Relaxed structures: Na2PbI4

In Na2PbI4, one Pb atom in 4 was replaced by Sr or Ag. All runs used one cell of 28 atoms, in which the atoms and the lattice relaxed.

Na2PbI4 (Cmmm), relaxed in r2SCAN:
{"group": "Cmmm", "cell": {"a": 9.139, "b": 13.031, "c": 4.599}, "sites": [["I", "4g", 0.2489, 0, 0], ["I", "4j", 0, 0.2512, 0.5], ["Na", "4e", 0.25, 0.25, 0], ["Pb", "2c", 0, 0.5, 0.5]]}

Na2PbI4 (Cmmm), relaxed in r2SCAN+rVV10:
{"group": "Cmmm", "cell": {"a": 8.981, "b": 12.825, "c": 4.543}, "sites": [["I", "4g", 0.2435, 0, 0], ["I", "4j", 0, 0.2482, 0.5], ["Na", "4e", 0.25, 0.25, 0], ["Pb", "2c", 0, 0.5, 0.5]]}

Sr substituting for Pb in Na2PbI4 (Cmmm), 1 in 4, relaxed in r2SCAN:
{"group": "Fmmm", "cell": {"a": 9.246, "b": 18.263, "c": 26.096}, "sites": [["I", "8i", 0, 0, 0.1244], ["I", "8i", 0, 0, 0.3746], ["I", "16k", 0.25, 0.1249, 0.25], ["I", "16m", 0, 0.2498, 0.3742], ["I", "16o", 0.2474, 0.1258, 0], ["Na", "32p", 0.2494, 0.1252, 0.1253], ["Pb", "4a", 0, 0, 0], ["Pb", "8c", 0, 0.25, 0.25], ["Sr", "4b", 0, 0, 0.5]]}

Sr substituting for Pb in Na2PbI4 (Cmmm), 1 in 4, relaxed in PBEsol:
{"group": "Fmmm", "cell": {"a": 9.127, "b": 18.047, "c": 25.76}, "sites": [["I", "8i", 0, 0, 0.1257], ["I", "8i", 0, 0, 0.3754], ["I", "16k", 0.25, 0.1244, 0.25], ["I", "16m", 0, 0.2498, 0.1254], ["I", "16o", 0.2475, 0.1263, 0.5], ["Na", "32p", 0.2495, 0.1252, 0.3748], ["Pb", "4b", 0, 0, 0.5], ["Pb", "8c", 0, 0.25, 0.25], ["Sr", "4a", 0, 0, 0]]}

Sr substituting for Pb in Na2PbI4 (Cmmm), 1 in 4, relaxed in r2SCAN+rVV10:
{"group": "Fmmm", "cell": {"a": 9.137, "b": 17.948, "c": 25.685}, "sites": [["I", "8i", 0, 0, 0.1269], ["I", "8i", 0, 0, 0.3741], ["I", "16k", 0.25, 0.1222, 0.25], ["I", "16m", 0, 0.2498, 0.1242], ["I", "16o", 0.2475, 0.1285, 0.5], ["Na", "32p", 0.2494, 0.1252, 0.3747], ["Pb", "4b", 0, 0, 0.5], ["Pb", "8c", 0, 0.25, 0.25], ["Sr", "4a", 0, 0, 0]]}

Ag substituting for Pb in Na2PbI4 (Cmmm), 1 in 4, spin-polarized, relaxed in r2SCAN:
{"group": "Fmmm", "cell": {"a": 9.127, "b": 18.303, "c": 25.732}, "sites": [["Ag", "4b", 0, 0, 0.5], ["I", "8i", 0, 0, 0.1261], ["I", "8i", 0, 0, 0.3898], ["I", "16k", 0.25, 0.1235, 0.25], ["I", "16m", 0, 0.2495, 0.3756], ["I", "16o", 0.2398, 0.1207, 0.5], ["Na", "32p", 0.2481, 0.1255, 0.123], ["Pb", "4a", 0, 0, 0], ["Pb", "8c", 0, 0.25, 0.25]]}

Ag substituting for Pb in Na2PbI4 (Cmmm), 1 in 4, spin-polarized, relaxed in PBEsol:
{"group": "Fmmm", "cell": {"a": 8.981, "b": 18.086, "c": 25.488}, "sites": [["Ag", "4a", 0, 0, 0], ["I", "8i", 0, 0, 0.1111], ["I", "8i", 0, 0, 0.374], ["I", "16k", 0.25, 0.1228, 0.25], ["I", "16m", 0, 0.25, 0.1244], ["I", "16o", 0.2353, 0.1192, 0], ["Na", "32p", 0.2495, 0.125, 0.3764], ["Pb", "4b", 0, 0, 0.5], ["Pb", "8c", 0, 0.25, 0.25]]}

Ag substituting for Pb in Na2PbI4 (Cmmm), 1 in 4, spin-polarized, relaxed in r2SCAN+rVV10:
{"group": "Fmmm", "cell": {"a": 9.001, "b": 17.958, "c": 25.392}, "sites": [["Ag", "4a", 0, 0, 0], ["I", "8i", 0, 0, 0.1122], ["I", "8i", 0, 0, 0.3728], ["I", "16k", 0.25, 0.1204, 0.25], ["I", "16m", 0, 0.2498, 0.1232], ["I", "16o", 0.2389, 0.1234, 0], ["Na", "32p", 0.2489, 0.1252, 0.3765], ["Pb", "4b", 0, 0, 0.5], ["Pb", "8c", 0, 0.25, 0.25]]}
